Relaxed structures: Zr4O2SbS

Shear strain was applied to Zr4O2SbS between [0001] and [1-100]. The strain is the decrease of the right angle between them, in hundredths of a radian. Indices refer to the conventional cell of the ordered crystal (P-6m2). Only the atoms relaxed in the strained cells.

Zr4O2SbS (P-6m2), relaxed in r2SCAN+SOC:
{"group": "P-6m2", "cell": {"a": 3.47, "c": 12.456}, "sites": [["O", "2h", "1/3", "2/3", 0.2646], ["S", "1b", 0, 0, 0.5], ["Sb", "1e", "2/3", "1/3", 0], ["Zr", "2g", 0, 0, 0.1751], ["Zr", "2i", "2/3", "1/3", 0.3574]]}

Zr4O2SbS (P-6m2), +0.75% shear strain between [0001] and [1-100], relaxed in r2SCAN:
{"group": "Cm", "cell": {"a": 6.009, "b": 3.469, "c": 12.46, "beta": 90.43}, "sites": [["O", "2a", 0.3329, 0, 0.2646], ["O", "2a", 0.3337, 0, 0.7354], ["S", "2a", 0.1667, 0.5, 0.5], ["Sb", "2a", 0, 0, 0], ["Zr", "2a", 0.0004, 0, 0.6426], ["Zr", "2a", 0.1664, 0.5, 0.1751], ["Zr", "2a", 0.1669, 0.5, 0.8248], ["Zr", "2a", 0.4996, 0.5, 0.3574]]}

Zr4O2SbS (P-6m2), +0.75% shear strain between [0001] and [1-100], relaxed in PBEsol:
{"group": "Cm", "cell": {"a": 5.91, "b": 3.412, "c": 12.468, "beta": 90.43}, "sites": [["O", "2a", 0.3328, 0, 0.2643], ["O", "2a", 0.3339, 0, 0.7358], ["S", "2a", 0.1666, 0.5, 0.5], ["Sb", "2a", 0, 0, 0], ["Zr", "2a", 0.0005, 0, 0.6403], ["Zr", "2a", 0.1663, 0.5, 0.1752], ["Zr", "2a", 0.1671, 0.5, 0.8248], ["Zr", "2a", 0.4995, 0.5, 0.3597]]}

Zr4O2SbS (P-6m2), +0.75% shear strain between [0001] and [1-100], relaxed in r2SCAN+SOC:
{"group": "Cm", "cell": {"a": 6.01, "b": 3.47, "c": 12.455, "beta": 90.43}, "sites": [["O", "2a", 0.3329, 0, 0.2646], ["O", "2a", 0.3337, 0, 0.7354], ["S", "2a", 0.1667, 0.5, 0.5], ["Sb", "2a", 0, 0, 0], ["Zr", "2a", 0.0004, 0, 0.6426], ["Zr", "2a", 0.1664, 0.5, 0.1751], ["Zr", "2a", 0.1669, 0.5, 0.8249], ["Zr", "2a", 0.4996, 0.5, 0.3574]]}

Zr4O2SbS (P-6m2), +0.75% shear strain between [0001] and [1-100], relaxed in HSE06:
{"group": "Cm", "cell": {"a": 5.953, "b": 3.437, "c": 12.445, "beta": 90.43}, "sites": [["O", "2a", 0.3328, 0, 0.2639], ["O", "2a", 0.3339, 0, 0.7361], ["S", "2a", 0.1667, 0.5, 0.5], ["Sb", "2a", 0, 0, 0], ["Zr", "2a", 0.0005, 0, 0.6416], ["Zr", "2a", 0.1664, 0.5, 0.1751], ["Zr", "2a", 0.1669, 0.5, 0.8249], ["Zr", "2a", 0.4995, 0.5, 0.3584]]}

Zr4O2SbS (P-6m2), +1.5% shear strain between [0001] and [1-100], relaxed in r2SCAN:
{"group": "Cm", "cell": {"a": 6.009, "b": 3.469, "c": 12.46, "beta": 90.86}, "sites": [["O", "2a", 0.3325, 0, 0.2647], ["O", "2a", 0.3341, 0, 0.7354], ["S", "2a", 0.1666, 0.5, 0.5], ["Sb", "2a", 0.0001, 0, 0], ["Zr", "2a", 0.0008, 0, 0.6426], ["Zr", "2a", 0.1661, 0.5, 0.1751], ["Zr", "2a", 0.1672, 0.5, 0.8249], ["Zr", "2a", 0.4992, 0.5, 0.3575]]}

Zr4O2SbS (P-6m2), +1.5% shear strain between [0001] and [1-100], relaxed in PBEsol:
{"group": "Cm", "cell": {"a": 5.91, "b": 3.412, "c": 12.468, "beta": 90.86}, "sites": [["O", "2a", 0.3322, 0, 0.2643], ["O", "2a", 0.3345, 0, 0.7357], ["S", "2a", 0.1666, 0.5, 0.5], ["Sb", "2a", 0.0002, 0, 0], ["Zr", "2a", 0.0011, 0, 0.6403], ["Zr", "2a", 0.1658, 0.5, 0.1752], ["Zr", "2a", 0.1675, 0.5, 0.8248], ["Zr", "2a", 0.4989, 0.5, 0.3597]]}

Zr4O2SbS (P-6m2), +1.5% shear strain between [0001] and [1-100], relaxed in r2SCAN+SOC:
{"group": "Cm", "cell": {"a": 6.01, "b": 3.47, "c": 12.456, "beta": 90.86}, "sites": [["O", "2a", 0.3326, 0, 0.2646], ["O", "2a", 0.3341, 0, 0.7354], ["S", "2a", 0.1666, 0.5, 0.5], ["Sb", "2a", 0.0001, 0, 0], ["Zr", "2a", 0.0008, 0, 0.6426], ["Zr", "2a", 0.1662, 0.5, 0.1751], ["Zr", "2a", 0.1671, 0.5, 0.8249], ["Zr", "2a", 0.4992, 0.5, 0.3574]]}

Zr4O2SbS (P-6m2), +1.5% shear strain between [0001] and [1-100], relaxed in HSE06:
{"group": "Cm", "cell": {"a": 5.953, "b": 3.437, "c": 12.445, "beta": 90.86}, "sites": [["O", "2a", 0.3323, 0, 0.2639], ["O", "2a", 0.3344, 0, 0.7361], ["S", "2a", 0.1666, 0.5, 0.5], ["Sb", "2a", 0.0001, 0, 0], ["Zr", "2a", 0.0011, 0, 0.6416], ["Zr", "2a", 0.166, 0.5, 0.1751], ["Zr", "2a", 0.1672, 0.5, 0.8249], ["Zr", "2a", 0.499, 0.5, 0.3584]]}

Zr4O2SbS (P-6m2), +2.25% shear strain between [0001] and [1-100], relaxed in r2SCAN:
{"group": "Cm", "cell": {"a": 6.009, "b": 3.469, "c": 12.46, "beta": 91.29}, "sites": [["O", "2a", 0.3321, 0, 0.2647], ["O", "2a", 0.3344, 0, 0.7353], ["S", "2a", 0.1665, 0.5, 0.5], ["Sb", "2a", 0.0003, 0, 0], ["Zr", "2a", 0.0012, 0, 0.6426], ["Zr", "2a", 0.1659, 0.5, 0.1751], ["Zr", "2a", 0.1674, 0.5, 0.8248], ["Zr", "2a", 0.4988, 0.5, 0.3575]]}

Zr4O2SbS (P-6m2), +2.25% shear strain between [0001] and [1-100], relaxed in PBEsol:
{"group": "Cm", "cell": {"a": 5.91, "b": 3.412, "c": 12.469, "beta": 91.29}, "sites": [["O", "2a", 0.3316, 0, 0.2643], ["O", "2a", 0.335, 0, 0.7357], ["S", "2a", 0.1665, 0.5, 0.5], ["Sb", "2a", 0.0004, 0, 0], ["Zr", "2a", 0.0015, 0, 0.6403], ["Zr", "2a", 0.1654, 0.5, 0.1752], ["Zr", "2a", 0.1679, 0.5, 0.8248], ["Zr", "2a", 0.4984, 0.5, 0.3597]]}

Zr4O2SbS (P-6m2), +2.25% shear strain between [0001] and [1-100], relaxed in r2SCAN+SOC:
{"group": "Cm", "cell": {"a": 6.011, "b": 3.47, "c": 12.456, "beta": 91.29}, "sites": [["O", "2a", 0.3322, 0, 0.2646], ["O", "2a", 0.3344, 0, 0.7354], ["S", "2a", 0.1665, 0.5, 0.5], ["Sb", "2a", 0.0003, 0, 0], ["Zr", "2a", 0.0012, 0, 0.6425], ["Zr", "2a", 0.1659, 0.5, 0.1751], ["Zr", "2a", 0.1674, 0.5, 0.8249], ["Zr", "2a", 0.4988, 0.5, 0.3574]]}

Zr4O2SbS (P-6m2), +2.25% shear strain between [0001] and [1-100], relaxed in HSE06:
{"group": "Cm", "cell": {"a": 5.954, "b": 3.437, "c": 12.446, "beta": 91.29}, "sites": [["O", "2a", 0.3317, 0, 0.2639], ["O", "2a", 0.3349, 0, 0.7361], ["S", "2a", 0.1666, 0.5, 0.5], ["Sb", "2a", 0.0002, 0, 0], ["Zr", "2a", 0.0016, 0, 0.6416], ["Zr", "2a", 0.1657, 0.5, 0.1751], ["Zr", "2a", 0.1675, 0.5, 0.8249], ["Zr", "2a", 0.4985, 0.5, 0.3584]]}
